Computed properties of InHBrI (R3m)

InHBrI was derived from YHBrI (R3m) by replacing Y by In.

The geometry is from rVV10 (our DFT code, 420 eV cutoff) under symmetry constraints. Single-point runs followed with TASK (VASP). Values from r2SCAN+D3(BJ) (VASP) follow a separate relaxation.

Computing times, on virtual CPUs of a shared AMD EPYC server
Method | k-points | One run
rVV10 (our DFT code) | 11×11×11 | 58 s on 1 CPU
r2SCAN+D3(BJ) (VASP) | 11×11×11 | not given
TASK (VASP) | 11×11×11 | not given
HSE12 (our DFT code) | 6×6×6 | 56 s on 2 CPUs
HSE06+D3(BJ) (our DFT code) | 10×10×10 | 50 s on 8 CPUs
RPA@r2SCAN (VASP) | n/a | not given
One run is the wall time to compute the 4-atom cell from scratch, at fixed geometry with those k-points, plus any analysis of its bands, orbitals and charges, which differs between methods. The RPA's time for a cell covers about twenty starts of its program, on the primitive cell and several k-meshes, which count as one run.

A machine-learned potential finds that this structure, once disturbed, distorts and gains at least 243 meV per atom. The formation energy's elemental references include the Br2 molecule and the I2 molecule. TASK is a meta-GGA for band gaps, whose exchange depends strongly on the kinetic energy density, with LDA correlation. The density of states is a broadened average over interpolated bands, and can be 20% or more from the value at the Fermi level itself. The geometry comes from the rVV10 functional, which tends to make lattice constants too large, by up to about 3%. A review of the runs doubts the band gap from TASK (VASP) and HSE12 (our DFT code), as the result may owe much to the strain of another method's geometry.

Formation energy (eV/atom): rVV10 gives −0.281, r2SCAN+D3(BJ) gives −0.304
Volume per atom (Å³): rVV10 gives 24.46, r2SCAN+D3(BJ) gives 23.22
Density of states at E_F (states/eV per atom): rVV10 gives 0.63, TASK gives 0.55
Highest phonon at Γ (cm⁻¹): rVV10 gives 760, r2SCAN+D3(BJ) gives 905

It has no band gap in rVV10, and the states at the Fermi level are mainly I p and In s. Local-orbital LDA in the program SIESTA disagrees on the formation energy, giving −0.484 eV/atom.

At 0 K, rVV10 finds it unstable, with imaginary vibration at the zone centre (down to 369i cm⁻¹). The RPA's numerical error is about 5 meV per atom in a crystal with a clear gap and 15 in one without, or at times three times that, so it doesn't resolve smaller differences. In RPA@r2SCAN (VASP), at the rVV10 geometry and so with some strain energy, this crystal's formation energy from the elements is −0.119 eV/atom.

data_InHBrI
_symmetry_space_group_name_H-M 'R3m'
_symmetry_Int_Tables_number 160
_cell_length_a 3.718
_cell_length_b 3.718
_cell_length_c 24.52
_cell_angle_alpha 90
_cell_angle_beta 90
_cell_angle_gamma 120
loop_
_atom_site_label
_atom_site_fract_x
_atom_site_fract_y
_atom_site_fract_z
H1 0 0 0.3382
Br1 0 0 0.5762
In1 0 0 0.9911
I1 0 0 0.7738